Relaxed structures: CaLu2ZrCu4

A uniaxial stress strained CaLu2ZrCu4 along [0001]. Positive strain is tensile. Indices refer to the conventional cell of the ordered crystal (R-3m). On the cubic axes of the simpler crystal in which Ca and Zr aren't told apart, [0001] is of the type <111>. The atoms and the rest of the lattice relaxed, so that the only stress is the imposed one.

CaLu2ZrCu4 (R-3m), -1.5% uniaxial strain along [0001], relaxed in PBE (GPAW):
{"group": "R-3m", "cell": {"a": 4.795, "c": 23.53}, "sites": [["Ca", "3a", 0, 0, 0], ["Cu", "6c", 0, 0, 0.1315], ["Cu", "6c", 0, 0, 0.3828], ["Lu", "6c", 0, 0, 0.2503], ["Zr", "3b", 0, 0, 0.5]]}

CaLu2ZrCu4 (R-3m), -0.75% uniaxial strain along [0001], relaxed in PBE (GPAW):
{"group": "R-3m", "cell": {"a": 4.786, "c": 23.709}, "sites": [["Ca", "3a", 0, 0, 0], ["Cu", "6c", 0, 0, 0.1317], ["Cu", "6c", 0, 0, 0.3832], ["Lu", "6c", 0, 0, 0.2501], ["Zr", "3b", 0, 0, 0.5]]}

CaLu2ZrCu4 (R-3m), +0.75% uniaxial strain along [0001], relaxed in PBE (GPAW):
{"group": "R-3m", "cell": {"a": 4.768, "c": 24.067}, "sites": [["Ca", "3a", 0, 0, 0], ["Cu", "6c", 0, 0, 0.132], ["Cu", "6c", 0, 0, 0.3843], ["Lu", "6c", 0, 0, 0.2496], ["Zr", "3b", 0, 0, 0.5]]}

CaLu2ZrCu4 (R-3m), +1.5% uniaxial strain along [0001], relaxed in PBE (GPAW):
{"group": "R-3m", "cell": {"a": 4.76, "c": 24.247}, "sites": [["Ca", "3a", 0, 0, 0], ["Cu", "6c", 0, 0, 0.1322], ["Cu", "6c", 0, 0, 0.385], ["Lu", "6c", 0, 0, 0.2493], ["Zr", "3b", 0, 0, 0.5]]}

CaLu2ZrCu4 (R-3m), +1.5% uniaxial strain along [0001], other dimensions held, relaxed in PBE (GPAW):
{"group": "R-3m", "cell": {"a": 4.777, "c": 24.247}, "sites": [["Ca", "3a", 0, 0, 0], ["Cu", "6c", 0, 0, 0.1321], ["Cu", "6c", 0, 0, 0.3851], ["Lu", "6c", 0, 0, 0.2492], ["Zr", "3b", 0, 0, 0.5]]}
